Relaxed structures: TaNbN

In TaNbN, every Nb atom was replaced by V or Hf. Each began in the structure of TaNbN, and the atoms and the lattice relaxed within its symmetry.

TaNbN (P4/nmm), relaxed in WC (Quantum ESPRESSO):
{"group": "P4/nmm", "origin": 2, "cell": {"a": 3.125, "c": 7.939}, "sites": [["N", "2c", 0.25, 0.25, 0.3798], ["Nb", "2c", 0.25, 0.25, 0.1009], ["Ta", "2c", 0.25, 0.25, 0.6577]]}

TaNbN (P4/nmm), relaxed in r2SCAN (our DFT code):
{"group": "P4/nmm", "origin": 2, "cell": {"a": 3.131, "c": 8.012}, "sites": [["N", "2c", 0.25, 0.25, 0.3821], ["Nb", "2c", 0.25, 0.25, 0.1016], ["Ta", "2c", 0.25, 0.25, 0.6604]]}

TaNbN (P4/nmm), relaxed in RPBE (SIESTA):
{"group": "P4/nmm", "origin": 2, "cell": {"a": 3.167, "c": 8.064}, "sites": [["N", "2c", 0.25, 0.25, 0.3806], ["Nb", "2c", 0.25, 0.25, 0.1013], ["Ta", "2c", 0.25, 0.25, 0.6588]]}

TaVN (P4/nmm), relaxed in WC (Quantum ESPRESSO):
{"group": "P4/nmm", "origin": 2, "cell": {"a": 3.048, "c": 7.371}, "sites": [["N", "2c", 0.25, 0.25, 0.3652], ["Ta", "2c", 0.25, 0.25, 0.6734], ["V", "2c", 0.25, 0.25, 0.0833]]}

TaVN (P4/nmm), relaxed in r2SCAN (our DFT code):
{"group": "P4/nmm", "origin": 2, "cell": {"a": 3.05, "c": 7.434}, "sites": [["N", "2c", 0.25, 0.25, 0.367], ["Ta", "2c", 0.25, 0.25, 0.6759], ["V", "2c", 0.25, 0.25, 0.0836]]}

TaVN (P4/nmm), relaxed in RPBE (SIESTA):
{"group": "P4/nmm", "origin": 2, "cell": {"a": 3.086, "c": 7.514}, "sites": [["N", "2c", 0.25, 0.25, 0.3666], ["Ta", "2c", 0.25, 0.25, 0.6743], ["V", "2c", 0.25, 0.25, 0.0841]]}

TaHfN (P4/nmm), relaxed in PBEsol (our DFT code):
{"group": "P4/nmm", "origin": 2, "cell": {"a": 3.085, "c": 8.932}, "sites": [["Hf", "2c", 0.25, 0.25, 0.1214], ["N", "2c", 0.25, 0.25, 0.3688], ["Ta", "2c", 0.25, 0.25, 0.6128]]}

TaHfN (P4/nmm), relaxed in r2SCAN (our DFT code):
{"group": "P4/nmm", "origin": 2, "cell": {"a": 3.101, "c": 9.004}, "sites": [["Hf", "2c", 0.25, 0.25, 0.1211], ["N", "2c", 0.25, 0.25, 0.3676], ["Ta", "2c", 0.25, 0.25, 0.6115]]}
